Relaxed structures: Cu2Ag

The crystal structure of Cu2Ag was changed from P63/mmc to I4/mmm or C2/m. The composition was held, and the atoms and the lattice relaxed within each structure's symmetry.

Cu2Ag (P63/mmc), unstable to distortion according to a learned potential, relaxed in PBEsol (GPAW):
{"group": "P6_3/mmc", "cell": {"a": 4.295, "c": 5.089}, "sites": [["Ag", "2d", "1/3", "2/3", 0.75], ["Cu", "2a", 0, 0, 0], ["Cu", "2c", "1/3", "2/3", 0.25]]}

Cu2Ag (I4/mmm), relaxed in r2SCAN (VASP):
{"group": "I4/mmm", "cell": {"a": 2.772, "c": 10.508}, "sites": [["Ag", "2a", 0, 0, 0], ["Cu", "4e", 0, 0, 0.3221]]}

Cu2Ag (C2/m), relaxed in PBEsol (GPAW):
{"group": "C2/m", "cell": {"a": 9.331, "b": 2.755, "c": 6.601, "beta": 110.62}, "sites": [["Ag", "4i", 0.1646, 0.5, 0.6132], ["Cu", "4i", 0.0258, 0, 0.2448], ["Cu", "4i", 0.1533, 0.5, 0.0438]]}
